Relaxed structures: Ni3Au2Ag3Sn4

In Ni3Au2Ag3Sn4, a fraction x of the Au atoms was replaced by Cu. Every composition used one cell of 12 atoms with 2 of these sites, and the atoms and the lattice relaxed.

Ni3Au2Ag3Sn4 (P2/m), unstable to distortion according to a learned potential, relaxed in BLYP (SIESTA):
{"group": "P2/m", "cell": {"a": 6.821, "b": 4.281, "c": 8.513, "beta": 105.38}, "sites": [["Ag", "1a", 0, 0, 0], ["Ag", "2n", 0.2619, 0.5, 0.1317], ["Au", "1d", 0.5, 0, 0], ["Au", "1h", 0.5, 0.5, 0.5], ["Ni", "1f", 0, 0.5, 0.5], ["Ni", "2m", 0.4775, 0, 0.682], ["Sn", "2m", 0.1669, 0, 0.3876], ["Sn", "2n", 0.2733, 0.5, 0.7755]]}

Ni3CuAuAg3Sn4 (P2/m), unstable to distortion according to a learned potential, relaxed in BLYP (SIESTA):
{"group": "P2/m", "cell": {"a": 6.851, "b": 4.145, "c": 8.479, "beta": 104.92}, "sites": [["Ag", "1a", 0, 0, 0], ["Ag", "2n", 0.2756, 0.5, 0.1249], ["Au", "1h", 0.5, 0.5, 0.5], ["Cu", "1d", 0.5, 0, 0], ["Ni", "1f", 0, 0.5, 0.5], ["Ni", "2m", 0.4789, 0, 0.6986], ["Sn", "2m", 0.1725, 0, 0.3866], ["Sn", "2n", 0.2693, 0.5, 0.7795]]}

Ni3Cu2Ag3Sn4 (P2/m), unstable to distortion according to a learned potential, relaxed in BLYP (SIESTA) (doubtful: it relaxed to a cell whose proportions differ from the given one's by over 8%):
{"group": "P2/m", "cell": {"a": 7.357, "b": 4.044, "c": 7.955, "beta": 105.47}, "sites": [["Ag", "1a", 0, 0, 0], ["Ag", "2n", 0.2772, 0.5, 0.133], ["Cu", "1d", 0.5, 0, 0], ["Cu", "1h", 0.5, 0.5, 0.5], ["Ni", "1f", 0, 0.5, 0.5], ["Ni", "2m", 0.4878, 0, 0.6791], ["Sn", "2m", 0.1831, 0, 0.3996], ["Sn", "2n", 0.2898, 0.5, 0.7713]]}
